Relaxed structures: Rb2Mn3O4

In Rb2Mn3O4, one Mn atom in 12 (site 2 of 2) was replaced by Al, Fe or Zn. All runs used one cell of 36 atoms, in which the atoms and the lattice relaxed.

Rb2Mn3O4 (P-1), spin-polarized, not the ground state, relaxed in HSE06:
{"group": "P-1", "cell": {"a": 6.009, "b": 6.683, "c": 8.533, "alpha": 66.95, "beta": 78.5, "gamma": 90.0}, "sites": [["Mn", "2i", 0.092, 0.577, 0.6134], ["Mn", "2i", 0.25, 0.5214, 0.0001], ["Mn", "2i", 0.4082, 0.1904, 0.3866], ["O", "2i", 0.0469, 0.3991, 0.8768], ["O", "2i", 0.2084, 0.3842, 0.4772], ["O", "2i", 0.2916, 0.8615, 0.5226], ["O", "2i", 0.4533, 0.2758, 0.1231], ["Rb", "2i", 0.0062, 0.0099, 0.2347], ["Rb", "2i", 0.4938, 0.2445, 0.7654]]}

Rb2Mn3O4 (P-1), spin-polarized, not the ground state, relaxed in PBEsol:
{"group": "P-1", "cell": {"a": 5.957, "b": 6.58, "c": 8.386, "alpha": 66.9, "beta": 78.68, "gamma": 90.0}, "sites": [["Mn", "2i", 0.0929, 0.5796, 0.615], ["Mn", "2i", 0.25, 0.5265, 0.0001], ["Mn", "2i", 0.4073, 0.1947, 0.385], ["O", "2i", 0.0478, 0.3968, 0.8792], ["O", "2i", 0.2068, 0.3867, 0.4775], ["O", "2i", 0.2932, 0.8642, 0.5222], ["O", "2i", 0.4524, 0.2761, 0.1208], ["Rb", "2i", 0.0088, 0.0089, 0.2337], ["Rb", "2i", 0.4912, 0.2424, 0.7665]]}

Rb2Mn3O4 (P-1), spin-polarized, not the ground state, relaxed in r2SCAN:
{"group": "P-1", "cell": {"a": 5.99, "b": 6.637, "c": 8.457, "alpha": 113.1, "beta": 101.13, "gamma": 90.0}, "sites": [["Mn", "2i", 0.0921, 0.5788, 0.3855], ["Mn", "2i", 0.25, 0.5238, 0], ["Mn", "2i", 0.4079, 0.1933, 0.6145], ["O", "2i", 0.046, 0.3952, 0.121], ["O", "2i", 0.209, 0.3866, 0.5229], ["O", "2i", 0.2909, 0.8637, 0.4771], ["O", "2i", 0.4539, 0.2742, 0.879], ["Rb", "2i", 0.0079, 0.0076, 0.7674], ["Rb", "2i", 0.4921, 0.2402, 0.2326]]}

Rb2Mn3O4 (P-1), spin-polarized, not the ground state, relaxed in r2SCAN+rVV10:
{"group": "P-1", "cell": {"a": 5.968, "b": 6.588, "c": 8.381, "alpha": 113.14, "beta": 101.04, "gamma": 90.0}, "sites": [["Mn", "2i", 0.0914, 0.5794, 0.3844], ["Mn", "2i", 0.25, 0.5245, 0], ["Mn", "2i", 0.4087, 0.1951, 0.6156], ["O", "2i", 0.0457, 0.3899, 0.1189], ["O", "2i", 0.2113, 0.3901, 0.5246], ["O", "2i", 0.2887, 0.8654, 0.4754], ["O", "2i", 0.4543, 0.2711, 0.8811], ["Rb", "2i", 0.0097, 0.0046, 0.769], ["Rb", "2i", 0.4903, 0.2356, 0.231]]}

Rb2Mn3O4 (P-1), spin-polarized, not the ground state, relaxed in HSEsol:
{"group": "P-1", "cell": {"a": 5.948, "b": 6.588, "c": 8.396, "alpha": 113.1, "beta": 101.48, "gamma": 90.01}, "sites": [["Mn", "2i", 0.0917, 0.5767, 0.3852], ["Mn", "2i", 0.25, 0.5218, 0.0001], ["Mn", "2i", 0.4082, 0.1915, 0.6147], ["O", "2i", 0.0464, 0.3936, 0.1206], ["O", "2i", 0.2097, 0.3866, 0.5242], ["O", "2i", 0.2902, 0.8624, 0.4757], ["O", "2i", 0.4534, 0.273, 0.8793], ["Rb", "2i", 0.0087, 0.0073, 0.7661], ["Rb", "2i", 0.4914, 0.2412, 0.234]]}

Al substituting for Mn (site 2 of 2) in Rb2Mn3O4 (P-1), 1 in 12, spin-polarized, not the ground state, relaxed in HSE06:
36
Lattice="7.753 -3.215 0.0065 -1.1827 6.5337 5.7812 -1.3305 -6.6771 5.9115" pbc="T T T"
Rb 5.877 -2.397 0.077
O 3.495 -2.417 1.685
Mn 4.21 -0.647 2.383
O 6.231 -0.865 2.509
Rb 5.355 -4.178 2.877
Rb 1.136 0.871 2.991
O 0.15 -2.158 3.246
Mn 2.161 -2.615 3.285
O 3.136 -0.788 4.1
Mn 6.814 -0.087 4.329
Mn -0.931 -3.49 4.403
O 2.728 2.494 4.676
O 2.489 -4.037 4.863
Mn 3.527 -5.828 5.32
Mn 3.651 0.772 5.332
O 5.514 -5.552 5.593
O 5.671 1.078 5.616
Rb 4.716 -2.46 5.788
Rb 0.619 -0.898 5.752
Rb 0.588 5.707 5.804
O -0.381 1.925 5.851
O -0.107 -4.228 6.209
Al 1.654 -4.108 6.441
Mn 1.499 2.494 6.499
O 2.338 -5.649 7.076
O 2.526 0.7 7.087
Mn -1.549 -3.151 7.331
Mn -1.302 3.229 7.304
O 2.056 -2.738 7.51
Mn 3.048 -0.889 8.2
O 5.04 -1.208 8.53
Rb -0.11 0.566 8.714
Rb 4.086 -4.163 8.874
O -0.986 -2.274 9.091
Mn 1 -2.665 9.362
O 1.947 -0.907 9.956

Al substituting for Mn (site 2 of 2) in Rb2Mn3O4 (P-1), 1 in 12, spin-polarized, not the ground state, relaxed in PBEsol:
36
Lattice="7.6351 -3.1739 0.0108 -1.1667 6.4377 5.7185 -1.3042 -6.5851 5.8559" pbc="T T T"
Rb 5.811 -2.359 0.099
O 3.455 -2.387 1.684
Mn 4.16 -0.622 2.38
O 6.159 -0.865 2.492
Rb 5.268 -4.135 2.872
Rb 1.117 0.858 2.928
Mn 2.128 -2.596 3.245
O 0.142 -2.189 3.224
O 3.078 -0.789 4.062
Mn 6.703 -0.106 4.296
Mn -0.941 -3.523 4.364
O 2.678 2.45 4.637
O 2.448 -4.008 4.777
Mn 3.483 -5.77 5.274
Mn 3.607 0.75 5.283
O 5.451 -5.474 5.528
O 5.599 1.067 5.564
Rb 4.64 -2.439 5.74
Rb 0.593 -0.883 5.668
Rb 0.596 5.622 5.725
O -0.38 1.918 5.834
O -0.149 -4.191 6.159
Al 1.619 -4.049 6.371
Mn 1.459 2.492 6.442
O 2.323 -5.579 7.024
O 2.454 0.715 7.009
Mn -1.257 3.194 7.236
Mn -1.529 -3.045 7.265
O 2.025 -2.659 7.421
Mn 3.014 -0.856 8.093
O 4.967 -1.227 8.432
Rb -0.086 0.562 8.606
Rb 4.035 -4.085 8.81
O -0.973 -2.247 9.018
Mn 0.998 -2.654 9.259
O 1.93 -0.914 9.848

Al substituting for Mn (site 2 of 2) in Rb2Mn3O4 (P-1), 1 in 12, spin-polarized, not the ground state, relaxed in r2SCAN:
36
Lattice="7.6981 -3.2019 0.0267 -1.1641 6.4954 5.7515 -1.3021 -6.6415 5.8866" pbc="T T T"
Rb 5.876 -2.39 0.097
O 3.49 -2.394 1.678
Mn 4.189 -0.627 2.39
O 6.203 -0.877 2.518
Rb 5.328 -4.141 2.89
Rb 1.117 0.854 2.97
O 0.151 -2.168 3.24
Mn 2.154 -2.617 3.26
O 3.118 -0.797 4.1
Mn 6.763 -0.101 4.333
Mn -0.927 -3.508 4.386
O 2.728 2.466 4.659
O 2.476 -4.035 4.825
Mn 3.521 -5.814 5.307
Mn 3.644 0.754 5.328
O 5.5 -5.512 5.585
O 5.653 1.08 5.622
Rb 0.608 -0.892 5.722
Rb 4.699 -2.473 5.785
O -0.369 1.908 5.831
Rb 0.591 5.689 5.769
O -0.11 -4.22 6.188
Al 1.652 -4.085 6.412
Mn 1.491 2.501 6.479
O 2.344 -5.613 7.064
O 2.5 0.714 7.073
Mn -1.521 -3.1 7.304
Mn -1.249 3.209 7.278
O 2.056 -2.705 7.465
Mn 3.051 -0.874 8.157
O 5.026 -1.231 8.506
Rb -0.083 0.557 8.666
Rb 4.086 -4.125 8.859
O -0.96 -2.26 9.062
Mn 1.021 -2.672 9.325
O 1.961 -0.921 9.921

Al substituting for Mn (site 2 of 2) in Rb2Mn3O4 (P-1), 1 in 12, spin-polarized, not the ground state, relaxed in r2SCAN+rVV10:
36
Lattice="7.6418 -3.1868 0.0309 -1.1567 6.4541 5.7269 -1.2832 -6.5956 5.8592" pbc="T T T"
Rb 5.853 -2.391 0.1
O 3.467 -2.368 1.651
Mn 4.166 -0.618 2.38
O 6.171 -0.91 2.513
Rb 5.292 -4.084 2.891
Rb 1.099 0.824 2.95
Mn 2.142 -2.602 3.244
O 0.145 -2.13 3.224
O 3.107 -0.813 4.095
Mn 6.71 -0.111 4.32
Mn -0.917 -3.484 4.365
O 2.708 2.433 4.627
O 2.456 -4.017 4.793
Mn 3.507 -5.781 5.284
Mn 3.624 0.738 5.315
O 5.477 -5.452 5.566
O 5.624 1.09 5.604
Rb 0.596 -0.877 5.698
Rb 0.576 5.669 5.74
Rb 4.674 -2.481 5.777
O -0.373 1.879 5.808
O -0.117 -4.216 6.161
Al 1.641 -4.058 6.382
Mn 1.475 2.492 6.445
O 2.344 -5.571 7.046
O 2.483 0.723 7.056
Mn -1.241 3.194 7.247
Mn -1.505 -3.075 7.273
O 2.041 -2.673 7.423
Mn 3.038 -0.866 8.121
O 5.003 -1.246 8.474
Rb -0.077 0.551 8.623
Rb 4.069 -4.086 8.828
O -0.957 -2.225 9.023
Mn 1.014 -2.659 9.283
O 1.96 -0.925 9.887

Al substituting for Mn (site 2 of 2) in Rb2Mn3O4 (P-1), 1 in 12, spin-polarized, not the ground state, relaxed in HSEsol:
36
Lattice="7.6451 -3.1742 0.0061 -1.1691 6.4445 5.7171 -1.3082 -6.5827 5.8437" pbc="T T T"
Rb 5.8 -2.378 0.088
O 3.451 -2.379 1.652
Mn 4.155 -0.631 2.357
O 6.155 -0.881 2.48
Rb 5.275 -4.102 2.86
Rb 1.115 0.843 2.945
Mn 2.129 -2.579 3.242
O 0.142 -2.116 3.209
O 3.095 -0.791 4.064
Mn 6.719 -0.098 4.282
Mn -0.92 -3.448 4.352
O 2.685 2.447 4.614
O 2.449 -3.989 4.789
Mn 3.486 -5.75 5.258
Mn 3.603 0.755 5.28
O 5.451 -5.451 5.525
O 5.602 1.073 5.551
Rb 4.65 -2.442 5.736
Rb 0.601 -0.873 5.68
Rb 0.578 5.637 5.729
O -0.383 1.882 5.793
O -0.123 -4.186 6.141
Al 1.628 -4.048 6.365
Mn 1.468 2.465 6.426
O 2.32 -5.568 7.007
O 2.487 0.704 7.019
Mn -1.53 -3.094 7.248
Mn -1.282 3.188 7.223
O 2.027 -2.679 7.417
Mn 3.011 -0.877 8.103
O 4.981 -1.211 8.428
Rb -0.1 0.559 8.603
Rb 4.035 -4.093 8.79
O -0.983 -2.224 8.992
Mn 0.981 -2.63 9.253
O 1.926 -0.904 9.851

Fe substituting for Mn (site 2 of 2) in Rb2Mn3O4 (P-1), 1 in 12, spin-polarized, not the ground state, relaxed in HSE06:
36
Lattice="7.8288 -3.3426 -0.0255 -1.2699 6.6681 5.8649 -1.2548 -6.6681 5.868" pbc="T T T"
O 3.348 -2.527 1.719
Mn 4.272 -0.778 2.361
O 6.289 -1.092 2.623
Rb 1.254 0.846 2.87
Rb 5.343 -4.184 2.956
O 0.271 -2.227 3.186
Mn 2.271 -2.574 3.516
O 3.208 -0.823 4.15
Mn -0.926 -3.453 4.392
Mn 6.875 -0.16 4.367
O 2.752 -4.176 4.646
O 2.742 2.514 4.643
Mn 3.633 -5.89 5.333
Mn 3.662 0.769 5.319
O 5.668 -5.605 5.573
O 5.67 1.081 5.57
Rb 0.566 -0.813 5.808
Rb 0.572 5.812 5.825
Rb 4.737 -9.152 5.878
Rb 4.728 -2.505 5.886
O -0.296 -4.399 6.134
O -0.366 2.229 6.125
Fe 1.603 -4.047 6.398
Mn 1.64 2.553 6.406
O 2.55 -5.845 7.069
O 2.56 0.804 7.079
Mn 6.251 -6.527 7.308
Mn -1.571 3.471 7.329
O 2.101 -2.553 7.534
Mn 3.031 -0.786 8.243
O 5.035 -1.104 8.51
Rb 4.075 -4.207 8.808
Rb -0.047 0.838 8.768
O -0.984 -2.248 9.067
Mn 1.016 -2.573 9.335
O 1.94 -0.836 9.998

Fe substituting for Mn (site 2 of 2) in Rb2Mn3O4 (P-1), 1 in 12, spin-polarized, not the ground state, relaxed in PBEsol:
36
Lattice="7.6848 -3.3184 -0.0319 -1.2669 6.5839 5.8291 -1.2002 -6.5341 5.7864" pbc="T T T"
O 3.236 -2.489 1.748
Mn 4.162 -0.771 2.328
O 6.159 -1.082 2.588
Rb 1.199 0.81 2.831
Rb 5.241 -4.111 2.944
O 0.238 -2.079 3.093
Mn 2.147 -2.561 3.571
O 3.127 -0.827 4.111
Mn -0.792 -3.376 4.348
Mn 6.735 -0.209 4.321
O 2.781 -4.142 4.606
O 2.678 2.459 4.614
Mn 3.622 -5.86 5.29
Mn 3.589 0.73 5.271
O 5.622 -5.528 5.491
O 5.569 1.06 5.492
Rb 4.728 -9.014 5.791
Rb 4.673 -2.46 5.833
Rb 0.523 -0.717 5.751
Rb 0.516 5.728 5.777
O -0.271 -4.34 6.095
O -0.38 2.22 6.079
Fe 1.59 -3.932 6.232
Mn 1.601 2.566 6.367
O 2.487 -5.699 6.96
O 2.506 0.823 7.019
Mn -1.521 -3.062 7.255
Mn -1.543 3.484 7.261
O 2.056 -2.501 7.402
Mn 3.024 -0.742 8.155
O 4.99 -1.084 8.447
Rb 4.012 -4.127 8.71
Rb -0.033 0.835 8.677
O -0.966 -2.156 8.973
Mn 1.001 -2.535 9.226
O 1.926 -0.826 9.878

Fe substituting for Mn (site 2 of 2) in Rb2Mn3O4 (P-1), 1 in 12, spin-polarized, not the ground state, relaxed in r2SCAN:
36
Lattice="7.756 -3.3441 -0.02 -1.2663 6.6422 5.8574 -1.2102 -6.6032 5.825" pbc="T T T"
O 3.281 -2.513 1.749
Mn 4.212 -0.778 2.354
O 6.227 -1.107 2.621
Rb 1.219 0.814 2.848
Rb 5.308 -4.141 2.962
O 0.253 -2.12 3.121
Mn 2.201 -2.575 3.577
O 3.174 -0.833 4.153
Mn -0.819 -3.403 4.377
Mn 6.803 -0.188 4.358
O 2.8 -4.183 4.632
O 2.71 2.485 4.634
Mn 3.654 -5.909 5.324
Mn 3.627 0.747 5.313
O 5.673 -5.566 5.545
O 5.625 1.085 5.546
Rb 4.777 -9.119 5.838
Rb 0.528 -0.718 5.78
Rb 0.531 5.793 5.816
Rb 4.734 -2.501 5.873
O -0.267 -4.392 6.127
O -0.374 2.225 6.108
Fe 1.601 -3.952 6.264
Mn 1.626 2.575 6.403
O 2.533 -5.774 7.015
O 2.538 0.824 7.076
Mn -1.533 -3.12 7.299
Mn -1.549 3.496 7.302
O 2.075 -2.524 7.453
Mn 3.044 -0.762 8.21
O 5.032 -1.103 8.512
Rb -0.036 0.827 8.734
Rb 4.059 -4.16 8.764
O -0.965 -2.178 9.02
Mn 1.019 -2.559 9.284
O 1.954 -0.842 9.955

Fe substituting for Mn (site 2 of 2) in Rb2Mn3O4 (P-1), 1 in 12, spin-polarized, not the ground state, relaxed in r2SCAN+rVV10:
36
Lattice="7.684 -3.3223 -0.0208 -1.2561 6.5967 5.8371 -1.1962 -6.5523 5.7994" pbc="T T T"
O 3.231 -2.481 1.735
Mn 4.171 -0.766 2.348
O 6.178 -1.124 2.612
Rb 1.19 0.789 2.833
Rb 5.266 -4.088 2.956
O 0.233 -2.064 3.098
Mn 2.159 -2.564 3.568
O 3.151 -0.842 4.149
Mn 6.735 -0.189 4.34
Mn -0.791 -3.375 4.364
O 2.78 -4.166 4.602
O 2.675 2.452 4.605
Mn 3.635 -5.879 5.305
Mn 3.598 0.734 5.298
O 5.641 -5.497 5.523
O 5.585 1.105 5.525
Rb 4.75 -9.076 5.82
Rb 0.512 -0.686 5.752
Rb 0.513 5.775 5.787
Rb 4.704 -2.506 5.858
O -0.277 -4.39 6.106
O -0.385 2.19 6.082
Fe 1.584 -3.922 6.221
Mn 1.605 2.567 6.375
O 2.515 -5.709 6.993
O 2.521 0.833 7.063
Mn -1.516 -3.091 7.269
Mn -1.534 3.479 7.275
O 2.047 -2.493 7.404
Mn 3.029 -0.754 8.179
O 5.005 -1.119 8.487
Rb 4.035 -4.105 8.737
Rb -0.041 0.805 8.692
O -0.97 -2.128 8.981
Mn 1.003 -2.545 9.238
O 1.947 -0.849 9.925

Fe substituting for Mn (site 2 of 2) in Rb2Mn3O4 (P-1), 1 in 12, spin-polarized, not the ground state, relaxed in HSEsol:
36
Lattice="7.7044 -3.2978 -0.0298 -1.2556 6.5729 5.8076 -1.234 -6.5688 5.8074" pbc="T T T"
O 3.278 -2.479 1.694
Mn 4.208 -0.763 2.336
O 6.202 -1.102 2.59
Rb 1.225 0.812 2.829
Rb 5.258 -4.105 2.937
O 0.249 -2.162 3.151
Mn 2.221 -2.54 3.485
O 3.167 -0.824 4.116
Mn -0.907 -3.405 4.347
Mn 6.76 -0.166 4.318
O 2.702 -4.133 4.586
O 2.684 2.464 4.588
Mn 3.585 -5.814 5.28
Mn 3.608 0.753 5.268
O 5.594 -5.499 5.51
O 5.593 1.09 5.509
Rb 0.549 -0.782 5.736
Rb 4.67 -9.04 5.828
Rb 4.656 -2.49 5.838
Rb 0.554 5.747 5.752
O -0.305 -4.353 6.074
O -0.382 2.176 6.063
Fe 1.573 -3.986 6.321
Mn 1.6 2.521 6.34
O 2.514 -5.742 7.003
O 2.522 0.805 7.017
Mn 6.151 -6.425 7.229
Mn -1.549 3.431 7.256
O 2.055 -2.505 7.443
Mn 2.988 -0.773 8.159
O 4.969 -1.112 8.422
Rb 4.011 -4.125 8.731
Rb -0.053 0.807 8.664
O -0.988 -2.186 8.976
Mn 0.988 -2.54 9.234
O 1.916 -0.838 9.905

Zn substituting for Mn (site 2 of 2) in Rb2Mn3O4 (P-1), 1 in 12, spin-polarized, not the ground state, relaxed in HSE06:
36
Lattice="7.8208 -3.3161 -0.028 -1.2593 6.6407 5.8557 -1.2754 -6.6612 5.8755" pbc="T T T"
O 3.351 -2.508 1.706
Mn 4.276 -0.765 2.366
O 6.287 -1.068 2.611
Rb 5.352 -4.173 2.949
Rb 1.233 0.853 2.871
O 0.257 -2.228 3.195
Mn 2.262 -2.555 3.476
O 3.2 -0.819 4.14
Mn -0.928 -3.474 4.412
Mn 6.872 -0.14 4.361
O 2.735 2.51 4.635
O 2.682 -4.132 4.671
Mn 3.61 -5.868 5.328
Mn 3.658 0.771 5.31
O 5.63 -5.583 5.569
O 5.663 1.095 5.568
Rb 0.588 -0.869 5.818
Rb 0.575 5.811 5.806
Rb 4.701 -9.126 5.882
Rb 4.702 -2.504 5.886
O -0.371 2.217 6.121
O -0.291 -4.367 6.153
Zn 1.657 -4.109 6.401
Mn 1.634 2.539 6.393
O 2.519 -5.822 7.088
O 2.56 0.797 7.075
Mn -1.568 -3.187 7.333
Mn -1.58 3.448 7.326
O 2.094 -2.559 7.549
Mn 3.018 -0.804 8.237
O 5.027 -1.103 8.51
Rb -0.064 0.819 8.749
Rb 4.066 -4.188 8.807
O -1.003 -2.244 9.075
Mn 1.005 -2.577 9.313
O 1.92 -0.83 9.996

Zn substituting for Mn (site 2 of 2) in Rb2Mn3O4 (P-1), 1 in 12, spin-polarized, not the ground state, relaxed in PBEsol:
36
Lattice="7.6881 -3.2706 -0.0156 -1.2316 6.5434 5.805 -1.2421 -6.5636 5.8259" pbc="T T T"
O 3.295 -2.453 1.701
Mn 4.223 -0.738 2.354
O 6.203 -1.06 2.602
Rb 1.202 0.826 2.839
Rb 5.262 -4.113 2.947
O 0.24 -2.188 3.174
Mn 2.217 -2.549 3.455
O 3.14 -0.826 4.104
Mn -0.905 -3.461 4.376
Mn -0.922 3.102 4.352
O 2.662 -4.093 4.626
O 2.696 2.453 4.606
Mn 3.569 -5.808 5.296
Mn 3.616 0.734 5.263
O 5.56 -5.496 5.528
O 5.589 1.084 5.527
Rb 0.575 -0.846 5.756
Rb 4.644 -9.001 5.857
Rb 4.643 -2.472 5.851
O -0.307 -4.309 6.107
O -0.372 2.182 6.073
Zn 1.631 -4.031 6.348
Mn 1.604 2.524 6.348
O 2.496 -5.734 7.04
O 2.518 0.801 7.008
Mn -1.528 -3.104 7.272
Mn -1.541 3.43 7.265
O 2.071 -2.494 7.499
Mn 2.988 -0.77 8.166
O 4.967 -1.09 8.44
Rb -0.055 0.791 8.66
Rb 4.023 -4.115 8.754
O -0.988 -2.201 9.007
Mn 0.996 -2.562 9.241
O 1.9 -0.834 9.912
Rb -0.672 -0.833 11.575

Zn substituting for Mn (site 2 of 2) in Rb2Mn3O4 (P-1), 1 in 12, spin-polarized, not the ground state, relaxed in r2SCAN:
36
Lattice="7.7569 -3.295 -0.0055 -1.2345 6.5931 5.8392 -1.2457 -6.6132 5.8597" pbc="T T T"
O 3.329 -2.473 1.704
Mn 4.256 -0.745 2.376
O 6.256 -1.076 2.627
Rb 1.212 0.825 2.862
Rb 5.326 -4.127 2.968
O 0.253 -2.198 3.187
Mn 2.249 -2.557 3.473
O 3.181 -0.83 4.146
Mn -0.904 -3.47 4.4
Mn 6.828 -0.158 4.371
O 2.728 2.474 4.626
O 2.677 -4.12 4.661
Mn 3.602 -5.845 5.332
Mn 3.649 0.746 5.312
O 5.612 -5.533 5.573
O 5.643 1.101 5.575
Rb 0.584 -0.847 5.797
Rb 4.702 -9.08 5.893
Rb 4.696 -2.508 5.895
O -0.281 -4.346 6.138
O -0.364 2.186 6.102
Zn 1.66 -4.068 6.392
Mn 1.631 2.537 6.38
O 2.521 -5.767 7.092
O 2.553 0.806 7.073
Mn -1.532 -3.143 7.313
Mn -1.546 3.44 7.306
O 2.097 -2.523 7.53
Mn 3.022 -0.784 8.228
O 5.019 -1.112 8.509
Rb -0.052 0.79 8.717
Rb 4.074 -4.138 8.812
O -0.98 -2.211 9.051
Mn 1.018 -2.577 9.292
O 1.932 -0.841 9.987
Rb -0.674 -0.822 11.646

Zn substituting for Mn (site 2 of 2) in Rb2Mn3O4 (P-1), 1 in 12, spin-polarized, not the ground state, relaxed in r2SCAN+rVV10:
36
Lattice="7.6835 -3.2727 -0.0031 -1.2223 6.5454 5.8185 -1.2312 -6.5665 5.8407" pbc="T T T"
Rb 5.906 -2.472 0.044
O 3.285 -2.439 1.687
Mn 4.224 -0.734 2.373
O 6.213 -1.098 2.622
Rb 1.188 0.794 2.846
Rb 5.285 -4.074 2.968
O 0.237 -2.156 3.175
Mn 2.222 -2.547 3.46
O 3.163 -0.841 4.146
Mn -0.892 -3.45 4.386
Mn 6.764 -0.162 4.358
O 2.643 -4.108 4.635
O 2.694 2.44 4.599
Mn 3.578 -5.812 5.319
Mn 3.624 0.733 5.299
O 5.577 -5.466 5.559
O 5.607 1.12 5.562
Rb 0.568 -0.817 5.768
Rb 4.663 -2.515 5.886
O -0.294 -4.346 6.116
O -0.376 2.142 6.078
Zn 1.638 -4.036 6.369
Mn 1.609 2.526 6.355
O 2.511 -5.712 7.082
O 2.538 0.815 7.062
Mn -1.513 -3.117 7.289
Mn -1.529 3.42 7.281
O 2.067 -2.491 7.492
Mn 3.003 -0.774 8.202
O 4.989 -1.132 8.484
Rb -0.058 0.76 8.678
Rb 4.048 -4.086 8.794
O -0.984 -2.168 9.019
Mn 1.005 -2.568 9.257
O 1.927 -0.853 9.966
Rb -0.673 -0.792 11.598

Zn substituting for Mn (site 2 of 2) in Rb2Mn3O4 (P-1), 1 in 12, spin-polarized, not the ground state, relaxed in HSEsol:
36
Lattice="7.6964 -3.2685 -0.0279 -1.2407 6.5425 5.7959 -1.2546 -6.564 5.8175" pbc="T T T"
O 3.287 -2.459 1.68
Mn 4.215 -0.75 2.342
O 6.203 -1.076 2.584
Rb 1.207 0.82 2.83
Rb 5.268 -4.096 2.931
O 0.237 -2.172 3.165
Mn 2.218 -2.523 3.441
O 3.159 -0.821 4.107
Mn 6.761 -0.146 4.316
Mn -0.912 -3.433 4.369
O 2.629 -4.085 4.616
O 2.682 2.459 4.579
Mn 3.56 -5.789 5.277
Mn 3.607 0.754 5.257
O 5.555 -5.479 5.512
O 5.588 1.103 5.512
Rb 0.571 -0.84 5.748
Rb 4.635 -9.011 5.836
Rb 4.631 -2.487 5.838
O -0.3 -4.324 6.094
O -0.383 2.16 6.058
Zn 1.625 -4.048 6.337
Mn 1.598 2.505 6.327
O 2.488 -5.726 7.029
O 2.525 0.796 7.011
Mn -1.541 -3.133 7.26
Mn -1.556 3.405 7.252
O 2.051 -2.511 7.463
Mn 2.976 -0.792 8.152
O 4.961 -1.11 8.423
Rb -0.067 0.788 8.647
Rb 4.008 -4.109 8.732
O -1.003 -2.187 8.986
Mn 0.981 -2.546 9.217
O 1.898 -0.832 9.904
Rb -0.692 -0.819 11.551
